Relaxed structures: MgTiO3

In MgTiO3, every Ti atom was replaced by Zr or Hf. Each began in the structure of MgTiO3, and the atoms and the lattice relaxed within its symmetry.

MgHfO3 (P4mm), unstable to distortion according to a learned potential, relaxed in r2SCAN (doubtful):
{"group": "P4mm", "cell": {"a": 3.954, "c": 4.383}, "sites": [["Hf", "1a", 0, 0, 0.0949], ["Mg", "1b", 0.5, 0.5, 0.7904], ["O", "1a", 0, 0, 0.5298], ["O", "2c", 0, 0.5, 0.9724]]}

MgHfO3 (P4mm), unstable to distortion according to a learned potential, relaxed in PBEsol:
{"group": "P4mm", "cell": {"a": 3.95, "c": 4.351}, "sites": [["Hf", "1a", 0, 0, 0.0944], ["Mg", "1b", 0.5, 0.5, 0.7859], ["O", "1a", 0, 0, 0.5339], ["O", "2c", 0, 0.5, 0.9729]]}

MgHfO3 (P4mm), held on the lattice of MgTiO3, relaxed in r2SCAN:
{"group": "P4mm", "cell": {"a": 3.692, "c": 4.55}, "sites": [["Hf", "1a", 0, 0, 0.1251], ["Mg", "1b", 0.5, 0.5, 0.7586], ["O", "1a", 0, 0, 0.5426], ["O", "2c", 0, 0.5, 0.9669]]}

MgHfO3 (P4mm), held on the lattice of MgTiO3, relaxed in PBEsol:
{"group": "P4mm", "cell": {"a": 3.685, "c": 4.506}, "sites": [["Hf", "1a", 0, 0, 0.1255], ["Mg", "1b", 0.5, 0.5, 0.7534], ["O", "1a", 0, 0, 0.5478], ["O", "2c", 0, 0.5, 0.9666]]}
